KInSe2 (P-4m2)

This crystal was modelled from CuInSe2 (I-42d) by relaxing it anew from a structure of space group P-4m2, then replacing Cu by K.

Structure relaxed by PBEsol in the program VASP. Also run on that structure: the hybrid B3PW91 (PySCF). Relaxed separately: the machine-learned potential SevenNet-l3i5 and r2SCAN (GPAW).

Computing times, on virtual CPUs of a shared Intel Xeon server
Method | k-points | One run
PBEsol (VASP) | 6×6×4 | not given
r2SCAN (GPAW) | 6×6×4 | 2.2 min on 2 CPUs
B3PW91 (PySCF) | 3×3×3 | not given
SevenNet-l3i5 | n/a | under 1 s on 1 CPU
One run is the wall time to compute the 4-atom cell from scratch, at fixed geometry with those k-points, plus any analysis of its bands, orbitals and charges, which differs between methods.

The cell's proportions changed by 33% as it relaxed. A machine-learned potential finds that this structure, once disturbed, distorts and gains at least 64 meV per atom.

The crystal is tetragonal (P-4m2). Its primitive cell in JSON:
{"lattice_angstrom": [[4.1982, 0.0, 0.0], [0.0, 4.1982, 0.0], [0.0, 0.0, 7.7923]], "species": ["K", "Se", "Se", "In"], "fractional": [[0.0, 0.0, 0.0], [0.0, 0.5, 0.3016], [0.5, 0.0, 0.6984], [0.5, 0.5, 0.5]]}

K has 4 Se at 3.15 Å; In has 4 Se at 2.61 Å.

Property | PBEsol | B3PW91 | SevenNet-l3i5 | r2SCAN
Band gap (eV) | 0.77 | 2.03 | n/a | 1.20
Formation energy (eV/atom) | −0.758 | n/a | −0.850 | n/a
Volume per atom (Å³) | 34.33 | n/a | 37.25 | 34.76
Harmonic-mean electron mass (m_e) | 0.202 | n/a | n/a | n/a
Highest TO phonon at Γ (cm⁻¹) | 218 | n/a | 180 | 220

In PBEsol the gap is indirect; the valence edge is mainly Se p; the conduction edge is mainly In s, Se s and Se p.

At 0 K, PBEsol finds it unstable against strain, though WC in the program GPAW finds no imaginary vibration at the zone centre.